Crystal record: NaAuSe (P4/nmm)

NaAuSe was built from NaCuSe (P4/nmm) by replacing Cu by Au.

We optimised the atoms and lattice with plane-wave PBEsol in our DFT code, keeping the symmetry. For comparison we relaxed it with the machine-learned potential PET-MAD-S 1.6, r2SCAN+rVV10 (our DFT code) and PBE (GPAW).

Computing times, on virtual CPUs of a shared Intel Xeon (Granite Rapids) server
Method | k-points | One run
PBEsol (our DFT code) | 6×6×3 | 22 s on 1 CPU
PBE (GPAW) | 6×6×3 | not given
r2SCAN+rVV10 (our DFT code) | 6×6×3 | 20 s on 1 CPU
PET-MAD-S 1.6 | n/a | under 1 s on 1 CPU
One run is the wall time to compute the 6-atom cell from scratch, at fixed geometry with those k-points, plus any analysis of its bands, orbitals and charges, which differs between methods.

A machine-learned potential finds that this structure, once disturbed, distorts and gains at least 137 meV per atom.

Formation energy (eV/atom): PBEsol gives −0.428, PET-MAD-S 1.6 gives −0.551, r2SCAN+rVV10 gives −0.519, PBE gives −0.458
Volume per atom (Å³): PBEsol gives 20.93, PET-MAD-S 1.6 gives 21.96, r2SCAN+rVV10 gives 20.88, PBE gives 22.20
Bulk modulus (GPa): PBEsol gives 43
Highest TO phonon at Γ (cm⁻¹): PBEsol gives 171, PET-MAD-S 1.6 gives 157, r2SCAN+rVV10 gives 180

It has no band gap in PBEsol.

At 0 K, PBEsol finds it unstable, with imaginary vibration at the zone centre (down to 87i cm⁻¹).

The crystal is tetragonal (P4/nmm). Its primitive cell in POSCAR format:
NaAuSe
1.0
4.1526 0 0
0 4.1526 0
0 0 7.2817
Na Au Se
2 2 2
Direct
0.5 0 0.169
0 0.5 0.831
0 0 0.5
0.5 0.5 0.5
0.5 0 0.7563
0 0.5 0.2437